Relaxed structures: ZrSiTe

Films of ZrSiTe with (100) faces were cut to different thicknesses. Each has the bulk's composition, and bare surfaces. The in-plane lattice was held at the bulk's, and all atoms relaxed.

The (100) surface of ZrSiTe (P4/nmm), 3.7 Å film, relaxed in PBEsol (VASP):
6
Lattice="3.699 0 0 0 9.1268 0 0 0 14.849" pbc="T T F"
Te 1.849 8.85 5.688
Si 0 3.905 7.175
Zr 0 7.24 7.24
Zr 1.849 1.887 7.609
Si 1.849 5.222 7.674
Te 0 0.277 9.161

The (100) surface of ZrSiTe (P4/nmm), 5.5 Å film, relaxed in PBEsol (VASP):
9
Lattice="3.699 0 0 0 9.1268 0 0 0 16.6979" pbc="T T F"
Te 1.849 7.912 6.273
Si 0 4.522 6.739
Zr 1.849 2.452 6.824
Te 0 0.864 8.349
Si 1.849 4.759 8.349
Zr 0 6.924 8.349
Zr 1.849 2.452 9.874
Si 0 4.522 9.959
Te 1.849 7.912 10.425

The (100) surface of ZrSiTe (P4/nmm), 7.4 Å film, relaxed in PBEsol (VASP):
12
Lattice="3.699 0 0 0 9.1268 0 0 0 18.5469" pbc="T T F"
Te 1.849 8.204 6.329
Si 0 4.335 6.692
Zr 1.849 2.33 6.77
Zr 0 6.752 8.095
Si 1.849 4.533 8.315
Te 0 1.186 8.538
Te 1.849 7.941 10.009
Si 0 4.594 10.232
Zr 1.849 2.375 10.452
Zr 0 6.797 11.777
Si 1.849 4.791 11.855
Te 0 0.923 12.218

The (100) surface of ZrSiTe (P4/nmm), 9.2 Å film, relaxed in PBEsol (VASP):
15
Lattice="3.699 0 0 0 9.1268 0 0 0 20.3958" pbc="T T F"
Te 1.849 7.788 6.277
Zr 1.849 2.54 6.733
Si 0 4.495 6.684
Te 0 1.078 8.306
Zr 0 6.815 8.278
Si 1.849 4.632 8.378
Zr 1.849 2.453 10.198
Si 0 4.62 10.198
Te 1.849 7.933 10.198
Si 1.849 4.632 12.017
Te 0 1.078 12.09
Zr 0 6.815 12.118
Zr 1.849 2.54 13.663
Si 0 4.495 13.712
Te 1.849 7.788 14.119
